Crystal record: TiNiAl2 (Cmcm)

TiNiAl2 was modelled from ScNiAl2 (Cmcm) by replacing Sc by Ti.

Structure relaxed by r2SCAN in a DFT program. Relaxed separately: the hybrid HSE06.

Computing times, on virtual CPUs of a shared AMD EPYC server
Method | k-points | One run
r2SCAN | 10×10×6 | 53 s on 1 CPU
r2SCAN+rVV10 | 10×10×6 | 81 s on 2 CPUs
HSE06 | 8×8×5 | 59 s on 4 CPUs
HISS | 8×8×5 | 64 s on 4 CPUs
One run is the wall time to compute the 8-atom cell from scratch, at fixed geometry with those k-points, plus any analysis of its bands, orbitals and charges, which differs between methods.

The properties listed below are for a state with no moment on Ni. The resistivity is only the part that phonons cause in a perfect, ordered crystal, by the Boltzmann equation with harmonic phonons and no thermal expansion. In tests, half of 74 compounds measured 1.1 to 2 times r2SCAN's value, or 1.2 to 2.1 times PBEsol's, in part from their defects. A quarter measured more, carbides often several times as much, and a few about a third less than was computed. The mean over directions is the inverse of the mean conductivity, and is near a polycrystal's value. HSE06 tends to make a metal's bands too wide and its moments too large, so a GGA is often nearer to measurement.

The crystal is orthorhombic (Cmcm). Its primitive cell in JSON:
{"lattice_angstrom": [[1.982, -4.6197, 0.0], [1.982, 4.6197, 0.0], [0.0, 0.0, 6.2563]], "species": ["Al", "Al", "Al", "Al", "Ti", "Ti", "Ni", "Ni"], "fractional": [[0.6409, 0.3591, 0.0446], [0.3591, 0.6409, 0.9554], [0.3591, 0.6409, 0.5446], [0.6409, 0.3591, 0.4554], [0.9331, 0.0669, 0.25], [0.0669, 0.9331, 0.75], [0.2, 0.8, 0.25], [0.8, 0.2, 0.75]]}

At 0 K, r2SCAN finds no imaginary vibration in a supercell of 256 atoms.

Formation energy (eV/atom): r2SCAN gives −0.552, HSE06 gives −0.560
Volume per atom (Å³): r2SCAN gives 14.32, HSE06 gives 14.25
Resistivity from phonons at 300 K (mean over directions), in μΩ cm: r2SCAN gives 29.7

It has no band gap in r2SCAN, and the states at the Fermi level are mainly Ti d. It has none in HSE06 or HISS either.